Relaxed structures: LiHg

In LiHg, every Hg atom was replaced by Mg, Ag, Au or Pb. Each began in the structure of LiHg, and the atoms and the lattice relaxed within its symmetry.

LiHg (Pm-3m), relaxed in PBE+D3(BJ) (GPAW):
{"group": "Pm-3m", "cell": {"a": 3.249}, "sites": [["Hg", "1a", 0, 0, 0], ["Li", "1b", 0.5, 0.5, 0.5]]}

LiHg (Pm-3m), relaxed in r2SCAN+D3(BJ) (GPAW):
{"group": "Pm-3m", "cell": {"a": 3.265}, "sites": [["Hg", "1a", 0, 0, 0], ["Li", "1b", 0.5, 0.5, 0.5]]}

LiMg (Pm-3m), relaxed in PBE+D3(BJ) (GPAW):
{"group": "Pm-3m", "cell": {"a": 3.346}, "sites": [["Li", "1b", 0.5, 0.5, 0.5], ["Mg", "1a", 0, 0, 0]]}

LiAg (Pm-3m), relaxed in r2SCAN+D3(BJ) (GPAW):
{"group": "Pm-3m", "cell": {"a": 3.1}, "sites": [["Ag", "1a", 0, 0, 0], ["Li", "1b", 0.5, 0.5, 0.5]]}

LiAu (Pm-3m), unstable to distortion according to a learned potential, relaxed in PBE+D3(BJ) (GPAW):
{"group": "Pm-3m", "cell": {"a": 3.06}, "sites": [["Au", "1a", 0, 0, 0], ["Li", "1b", 0.5, 0.5, 0.5]]}

LiAu (Pm-3m), unstable to distortion according to a learned potential, relaxed in r2SCAN+D3(BJ) (GPAW):
{"group": "Pm-3m", "cell": {"a": 3.071}, "sites": [["Au", "1a", 0, 0, 0], ["Li", "1b", 0.5, 0.5, 0.5]]}

LiPb (Pm-3m), relaxed in PBE+D3(BJ) (GPAW):
{"group": "Pm-3m", "cell": {"a": 3.485}, "sites": [["Li", "1b", 0.5, 0.5, 0.5], ["Pb", "1a", 0, 0, 0]]}

LiAu (Pm-3m), held on the lattice of LiHg, relaxed in PBE+D3(BJ) (GPAW):
{"group": "Pm-3m", "cell": {"a": 3.249}, "sites": [["Au", "1a", 0, 0, 0], ["Li", "1b", 0.5, 0.5, 0.5]]}

LiAu (Pm-3m), held on the lattice of LiHg, relaxed in r2SCAN+D3(BJ) (GPAW):
{"group": "Pm-3m", "cell": {"a": 3.265}, "sites": [["Au", "1a", 0, 0, 0], ["Li", "1b", 0.5, 0.5, 0.5]]}
